Relaxed structures from a DFT study of Er on In's site in InP (F-43m); neutral

They can include metastable forms, forms that only their symmetry keeps from distorting, and reference structures, such as a clean host or a free molecule. Many lattices were held, and may come from another functional.

A supercell with the defect (1 Er, 31 In and 32 P atoms), relaxed in r2SCAN:
64
Lattice="0 11.8937 0 -11.8937 0 0 0 0 11.8937" pbc="T T T"
In -8.899 2.989 0.008
In -5.945 5.941 0.001
In 0.001 5.942 0.001
In -2.992 8.896 0.008
Er -11.892 11.889 0.001
In -5.946 11.889 0.001
P -10.359 1.53 1.535
P -4.458 1.482 1.487
P -7.421 4.467 1.494
P -1.486 4.454 1.488
P -10.406 7.43 1.488
P -4.47 7.418 1.493
P -7.434 10.403 1.487
P -1.533 10.355 1.535
In -8.9 0.002 2.994
In -11.886 2.989 2.994
In -5.942 2.968 2.974
In -8.919 5.945 2.974
In -2.972 5.939 2.974
In -5.95 8.916 2.973
In -0.006 8.895 2.994
In -2.992 11.882 2.994
P -7.421 1.488 4.473
P -1.486 1.482 4.459
P -10.4 4.466 4.473
P -4.459 4.456 4.461
P -7.432 7.429 4.461
P -1.491 7.417 4.473
P -10.406 10.402 4.459
P -4.47 10.395 4.472
In -2.972 2.968 5.944
In -11.892 5.941 5.948
In -5.946 5.942 5.948
In -8.92 8.915 5.944
In -5.946 11.888 5.947
In 0.001 11.889 5.948
In -8.919 2.968 5.951
In -2.972 8.915 5.951
P -10.406 1.482 7.436
P -4.471 1.488 7.423
P -7.432 4.456 7.434
P -1.492 4.466 7.423
P -10.4 7.417 7.423
P -4.459 7.428 7.434
P -7.421 10.395 7.423
P -1.486 10.402 7.436
In -2.993 0.002 8.901
In -5.95 2.968 8.921
In -0.006 2.988 8.901
In -8.919 5.939 8.922
In -2.972 5.945 8.922
In -11.886 8.896 8.901
In -5.942 8.915 8.922
In -8.899 11.882 8.901
P -7.434 1.482 10.408
P -1.533 1.529 10.36
P -10.406 4.454 10.408
P -4.47 4.466 10.402
P -7.421 7.417 10.402
P -1.486 7.43 10.408
P -10.358 10.355 10.36
P -4.458 10.403 10.408
In -2.992 2.988 11.888
In -8.899 8.895 11.887

A supercell with the defect (1 Er, 107 In and 108 P atoms), relaxed in r2SCAN:
216
Lattice="0 17.8406 0 -17.8406 0 0 0 0 17.8406" pbc="T T T"
In -11.896 0 0
In -5.945 0 0
In -14.843 2.998 0.01
In -8.92 2.974 0
In 0 5.945 0
In -5.959 5.959 0.003
In -14.866 8.92 0
In -8.92 8.921 0
In -2.974 8.92 0
In -11.882 11.882 0.003
In 0 11.896 0
In -2.996 14.845 0.009
In -8.921 14.867 0
P -16.303 1.537 1.539
P -10.407 1.487 1.486
P -4.459 1.487 1.488
P -13.361 4.48 1.491
P -7.435 4.461 1.488
P -1.488 4.459 1.488
P -16.354 7.434 1.486
P -10.402 7.439 1.49
P -4.461 7.435 1.488
P -13.379 10.406 1.488
P -7.438 10.403 1.49
P -1.486 10.407 1.486
P -16.353 13.381 1.488
P -10.406 13.38 1.488
P -4.478 13.362 1.491
P -1.532 16.308 1.532
P -13.382 16.353 1.488
P -7.434 16.355 1.486
In -14.844 0.008 2.998
In -8.921 0 2.974
In -17.833 2.997 2.998
In -11.888 2.975 2.975
In -5.947 2.973 2.973
In -8.919 5.948 2.976
In -2.973 5.947 2.974
In -14.866 5.952 2.975
In -11.893 8.921 2.976
In -5.948 8.92 2.976
In 0 8.92 2.974
In -14.867 11.893 2.973
In -8.921 11.893 2.976
In -2.975 11.889 2.975
In -0.009 14.845 2.995
In -11.894 14.867 2.974
In -5.951 14.866 2.975
In -2.995 17.831 2.995
P -13.361 1.492 4.479
P -7.435 1.488 4.461
P -1.488 1.487 4.459
P -16.349 4.479 4.479
P -10.405 4.463 4.463
P -4.46 4.46 4.461
P -13.378 7.435 4.462
P -7.433 7.434 4.462
P -1.488 7.435 4.461
P -16.353 10.405 4.461
P -10.407 10.407 4.462
P -4.463 10.405 4.462
P -13.381 13.381 4.46
P -7.435 13.379 4.462
P -1.491 13.363 4.478
P -4.478 16.35 4.478
P -16.353 16.353 4.459
P -10.405 16.353 4.461
In 0 0 5.945
In -8.919 2.976 5.948
In -2.973 2.973 5.948
In -11.893 5.948 5.948
In -5.946 5.947 5.947
In -14.865 8.921 5.948
In -8.92 8.92 5.948
In -2.976 8.92 5.948
In -11.894 11.894 5.946
In -5.948 11.893 5.948
In -14.868 14.867 5.947
In -8.921 14.865 5.948
In -5.958 0.003 5.958
In -14.865 2.975 5.952
In -0.003 5.959 5.959
In -17.838 11.883 5.958
In -2.975 14.865 5.952
In -11.882 17.838 5.959
P -16.354 1.486 7.434
P -10.402 1.491 7.438
P -4.461 1.488 7.436
P -13.378 4.463 7.436
P -7.434 4.462 7.434
P -1.488 4.461 7.435
P -16.35 7.438 7.438
P -10.406 7.434 7.434
P -4.462 7.434 7.434
P -13.378 10.407 7.433
P -7.434 10.407 7.434
P -1.49 10.403 7.438
P -16.353 13.38 7.435
P -10.407 13.379 7.433
P -4.463 13.378 7.435
P -13.38 16.353 7.435
P -7.438 16.351 7.438
P -1.486 16.354 7.433
In -14.866 0 8.92
In -8.92 0 8.92
In -2.974 -0.001 8.921
In -11.893 2.976 8.922
In -5.948 2.976 8.92
In 0 2.974 8.92
In -14.865 5.947 8.922
In -8.921 5.948 8.921
In -2.976 5.948 8.92
In -11.893 8.92 8.921
In -5.948 8.92 8.92
In 0 8.921 8.92
In -14.865 11.893 8.919
In -8.92 11.893 8.92
In -2.976 11.893 8.921
In -11.893 14.865 8.919
In -5.948 14.865 8.921
In -0.001 14.866 8.92
P -13.38 1.488 10.406
P -7.439 1.491 10.402
P -1.486 1.486 10.407
P -16.352 4.461 10.406
P -10.407 4.462 10.407
P -4.462 4.462 10.406
P -13.379 7.433 10.407
P -7.434 7.434 10.406
P -1.49 7.439 10.402
P -16.35 10.402 10.402
P -10.406 10.407 10.406
P -4.462 10.407 10.407
P -13.378 13.378 10.405
P -7.434 13.379 10.407
P -1.489 13.38 10.406
P -16.355 16.354 10.407
P -10.402 16.351 10.402
P -4.461 16.352 10.406
In -11.882 0.003 11.881
In 0 0 11.896
In -14.868 2.972 11.895
In -8.922 2.976 11.893
In -2.975 2.975 11.889
In -11.895 5.946 11.895
In -5.948 5.948 11.892
In -17.838 5.959 11.882
In -14.865 8.919 11.893
In -8.921 8.92 11.893
In -2.976 8.921 11.893
In -11.893 11.893 11.893
In -5.946 11.894 11.894
In -0.003 11.882 11.882
In -14.866 14.866 11.889
In -8.92 14.865 11.893
In -2.974 14.867 11.894
In -5.959 17.838 11.882
P -16.354 1.487 13.383
P -10.406 1.488 13.38
P -4.48 1.491 13.361
P -13.381 4.46 13.381
P -7.435 4.463 13.378
P -1.491 4.48 13.361
P -16.352 7.435 13.38
P -10.407 7.433 13.378
P -4.462 7.435 13.378
P -13.378 10.405 13.378
P -7.434 10.407 13.378
P -1.488 10.406 13.379
P -16.349 13.361 13.361
P -10.405 13.378 13.378
P -4.46 13.38 13.381
P -13.361 16.349 13.36
P -7.435 16.352 13.38
P -1.488 16.353 13.382
In -2.998 0.008 14.844
In -0.01 2.997 14.843
In -17.833 14.842 14.843
In -14.843 17.831 14.843
In -8.921 0 14.866
In -11.895 2.973 14.868
In -5.952 2.975 14.865
In -14.868 5.946 14.868
In -8.922 5.947 14.865
In -2.975 5.951 14.866
In -11.893 8.919 14.865
In -5.948 8.921 14.864
In 0 8.92 14.866
In -14.866 11.888 14.866
In -8.919 11.893 14.864
In -2.973 11.893 14.868
In -11.889 14.866 14.866
In -5.948 14.867 14.868
P -1.539 1.537 16.303
P -4.479 4.479 16.349
P -7.438 7.438 16.35
P -10.402 10.402 16.35
P -13.361 13.361 16.349
P -16.303 16.301 16.303
P -13.383 1.487 16.354
P -7.434 1.486 16.354
P -16.354 4.458 16.354
P -10.406 4.461 16.352
P -13.38 7.435 16.352
P -1.486 7.434 16.354
P -16.354 10.407 16.354
P -4.461 10.405 16.353
P -7.436 13.38 16.353
P -1.488 13.381 16.353
P -10.407 16.355 16.354
P -4.459 16.353 16.353
Er -17.836 0.005 17.836
In -2.998 2.997 17.833
In -11.882 5.959 17.838
In -5.958 11.883 17.838
In -14.843 14.843 17.833

A supercell with the defect (1 Er, 31 In and 32 P atoms), relaxed in HSE06 with r2SCAN's correction to the forces for the k-mesh:
64
Lattice="0 11.8446 0 -11.8446 0 0 0 0 11.8446" pbc="T T T"
In -5.924 -0.001 0.001
In -8.863 2.982 0.007
In -5.923 5.921 0.001
In -0.001 5.922 0.001
In -2.984 8.862 0.007
Er -0.002 11.843 0.002
P -10.31 1.536 1.533
P -4.44 1.482 1.48
P -1.48 4.442 1.48
P -7.39 4.455 1.486
P -10.363 7.405 1.48
P -4.453 7.392 1.485
P -1.534 10.311 1.534
P -7.403 10.365 1.48
In -8.864 0.005 2.983
In -11.84 2.982 2.983
In -5.92 2.961 2.962
In -8.884 5.924 2.962
In -2.962 5.919 2.962
In -5.926 8.883 2.962
In -0.007 8.861 2.984
In -2.984 11.839 2.984
P -1.48 1.482 4.44
P -4.441 4.444 4.441
P -7.402 7.404 4.441
P -10.363 10.365 4.44
P -7.391 1.487 4.452
P -10.357 4.455 4.453
P -1.485 7.391 4.453
P -4.453 10.359 4.453
In -0.001 -0.001 5.923
In -8.884 2.96 5.926
In -2.962 2.961 5.92
In -5.923 5.922 5.923
In 0 5.921 5.924
In -8.884 8.883 5.92
In -2.962 8.882 5.926
In -5.924 11.843 5.923
P -10.363 1.482 7.403
P -4.453 1.488 7.389
P -7.402 4.443 7.402
P -1.485 4.454 7.391
P -10.357 7.393 7.39
P -4.441 7.403 7.402
P -7.39 10.359 7.39
P -1.48 10.365 7.403
In -2.984 0.005 8.862
In -5.926 2.961 8.884
In -0.007 2.981 8.864
In -8.884 5.919 8.884
In -2.961 5.924 8.884
In -11.84 8.862 8.863
In -5.92 8.882 8.884
In -8.863 11.838 8.863
P -1.534 1.535 10.31
P -10.309 10.312 10.31
P -7.403 1.482 10.363
P -10.363 4.442 10.363
P -4.452 4.454 10.357
P -7.39 7.392 10.357
P -1.48 7.405 10.363
P -4.44 10.365 10.363
In -2.983 2.981 11.84
In -8.863 8.861 11.84

A supercell with the defect (1 Er, 31 In and 32 P atoms), relaxed in PBEsol with r2SCAN's correction to the forces for the k-mesh:
64
Lattice="0 11.8636 0 -11.8636 0 0 0 0 11.8636" pbc="T T T"
In -5.932 -0.001 0.002
In -8.879 2.984 0.009
In 0 5.932 0.001
In -2.984 8.879 0.008
P -10.335 1.529 1.529
P -4.447 1.484 1.483
P -1.482 4.45 1.482
P -7.401 4.462 1.487
P -10.38 7.417 1.483
P -4.459 7.406 1.487
P -1.522 10.341 1.523
P -7.415 10.382 1.482
In -8.881 0.004 2.986
In -11.86 2.984 2.986
In -5.931 2.964 2.967
In -8.898 5.932 2.966
In -2.967 5.929 2.966
In -5.936 8.897 2.967
In -0.008 8.879 2.985
In -2.985 11.856 2.985
P -1.483 1.484 4.447
P -4.448 4.45 4.448
P -7.414 7.415 4.448
P -10.38 10.381 4.447
P -7.404 1.489 4.459
P -10.374 4.46 4.458
P -1.489 7.406 4.457
P -4.458 10.375 4.458
In -5.931 0 5.932
In 0 0 5.933
In -8.9 2.964 5.937
In -2.966 2.965 5.931
In -5.932 5.931 5.932
In -0.001 5.932 5.93
In -8.899 8.897 5.931
In -2.967 8.897 5.936
P -10.38 1.484 7.417
P -4.459 1.49 7.403
P -7.414 4.451 7.413
P -1.486 4.462 7.402
P -10.375 7.405 7.403
P -4.448 7.415 7.414
P -7.402 10.377 7.402
P -1.482 10.382 7.415
In -2.987 0.004 8.879
In -5.938 2.964 8.9
In -0.008 2.984 8.881
In -8.9 5.928 8.898
In -2.966 5.933 8.899
In -11.86 8.878 8.88
In -5.931 8.897 8.899
In -8.879 11.855 8.88
P -1.53 1.529 10.335
P -10.335 10.334 10.335
P -7.416 1.483 10.381
P -10.38 4.448 10.38
P -4.458 4.46 10.374
P -7.404 7.405 10.374
P -1.483 7.417 10.38
P -4.447 10.381 10.38
Er -11.86 0.003 11.86
In -2.986 2.984 11.86
In -5.932 5.932 11.862
In -8.88 8.878 11.86
